ZnPdF4 (I4/mcm)

ZnPdF4 was modelled from CaPdF4 (I4/mcm) by replacing Ca by Zn.

r2SCAN: meta-GGA DFT (our DFT code), gave the structure
HSE06: hybrid DFT (VASP), at the r2SCAN geometry
PBEsol: plane-wave DFT (our DFT code), relaxed for itself

Computing times, on virtual CPUs of a shared AMD EPYC server
Method | k-points | One run
r2SCAN (our DFT code) | 7×7×7 | 51 s on 1 CPU
PBEsol (our DFT code) | 7×7×7 | 30 s on 1 CPU
mBJ (VASP) | 7×7×7 | not given
DD-RSH-CAM (our DFT code) | 4×4×4 | 75 s on 2 CPUs
HSE06 (VASP) | 4×4×4 | not given
One run is the wall time to compute the 12-atom cell from scratch, at fixed geometry with those k-points, plus any analysis of its bands, orbitals and charges, which differs between methods. One run of DD-RSH-CAM (our DFT code) leaves out the run for its permittivity.

A machine-learned potential finds that this structure, once disturbed, distorts and gains at least 83 meV per atom.

The crystal is tetragonal (I4/mcm). Its primitive cell in POSCAR format:
ZnPdF4
1.0
-2.5641 2.5641 5.2051
2.5641 -2.5641 5.2051
2.5641 2.5641 -5.2051
F Zn Pd
8 2 2
Direct
0.8266 0.3266 0.8684
0.1734 0.6734 0.1316
0.3266 0.4582 0.5
0.6734 0.5418 0.5
0.4582 0.9582 0.1316
0.5418 0.0418 0.8684
0.9582 0.8266 0.5
0.0418 0.1734 0.5
0.25 0.25 0
0.75 0.75 0
0.5 0 0.5
0 0.5 0.5

Zn has 8 F at 2.18 Å; Pd has 4 F at 2.00 Å.

Property | Method and value
Band gap (eV) | r2SCAN gives 1.21, HSE06 gives 3.13, PBEsol gives 0.82
Formation energy (eV/atom) | r2SCAN gives −1.876, PBEsol gives −1.592
Volume per atom (Å³) | r2SCAN gives 11.41, PBEsol gives 11.39
Highest TO phonon at Γ (cm⁻¹) | r2SCAN gives 538, PBEsol gives 527

In r2SCAN the gap is indirect; the valence edge is mainly Pd d; the conduction edge is mainly Pd d and F p. The hybrid DD-RSH-CAM in our DFT code disagrees on the band gap, giving 6.33 eV.

At 0 K, r2SCAN finds it unstable, with imaginary vibration at the zone centre (down to 92i cm⁻¹).